Crystal record: AgZn2Al (I-4m2)

This crystal was built from CuZn2Al (I-4m2) by replacing Cu by Ag.

We optimised the atoms and lattice with plane-wave r2SCAN in our DFT code, keeping the symmetry. For comparison we relaxed it with the hybrid HSE06 (our DFT code).

Computing times, on virtual CPUs of a shared AMD EPYC server
Method | k-points | One run
r2SCAN (our DFT code) | 13×13×13 | 54 s on 1 CPU
r2SCAN+SOC (our DFT code) | 13×13×13 | 2.1 min on 1 CPU
TM (VASP) | 13×13×13 | not given
HSE06 (our DFT code) | 11×11×11 | 44 s on 8 CPUs
One run is the wall time to compute the 4-atom cell from scratch, at fixed geometry with those k-points, plus any analysis of its bands, orbitals and charges, which differs between methods.

The plasma energy is the unscreened one, from the bands' slopes on the Fermi surface, which was sampled on a fine grid of its own, and not on the k-mesh. It is not the plasmon's energy, which is shifted by transitions between bands. Among metals that have been measured, Drude fits to optical data mostly come within 10% of such values for simple and noble metals. They are up to about 40% lower for transition metals and their compounds, and lower still for strongly correlated ones. The mean over directions is a root mean square. The resistivity is only the part that phonons cause in a perfect, ordered crystal, by the Boltzmann equation with harmonic phonons and no thermal expansion. In tests, half of 74 compounds measured 1.1 to 2 times r2SCAN's value, or 1.2 to 2.1 times PBEsol's, in part from their defects. A quarter measured more, carbides often several times as much, and a few about a third less than was computed. The mean over directions is the inverse of the mean conductivity, and is near a polycrystal's value. HSE06 tends to make a metal's bands too wide and its moments too large, so a GGA is often nearer to measurement.

Property | Method and value
Formation energy (eV/atom) | r2SCAN gives 0.036, HSE06 gives 0.027
Volume per atom (Å³) | r2SCAN gives 15.44, HSE06 gives 16.01
Resistivity from phonons at 300 K (mean over directions), in μΩ cm | r2SCAN gives 8.44
Drude plasma energy (mean over directions), in eV | r2SCAN gives 9.07

It has no band gap in r2SCAN. It has none in HSE06 either.

At 0 K, r2SCAN finds no imaginary vibration in a supercell of 500 atoms, though HSE06 finds almost no stiffness against one strain. In r2SCAN it is unstable against its elements.

The crystal is tetragonal (I-4m2). Its primitive cell in POSCAR format:
AgZn2Al
1.0
-1.9691 1.9691 3.9822
1.9691 -1.9691 3.9822
1.9691 1.9691 -3.9822
Al Ag Zn
1 1 2
Direct
0.75 0.25 0.5
0 0 0
0.5 0.5 0
0.25 0.75 0.5